Relaxed structures: TaNbC2

In TaNbC2, every Nb atom was replaced by V or Zr. Each began in the structure of TaNbC2, and the atoms and the lattice relaxed within its symmetry.

TaZrC2 (R-3m), held on the lattice of TaNbC2, relaxed in PBEsol:
{"group": "R-3m", "cell": {"a": 3.142, "c": 15.411}, "sites": [["C", "6c", 0, 0, 0.2458], ["Ta", "3b", 0, 0, 0.5], ["Zr", "3a", 0, 0, 0]]}
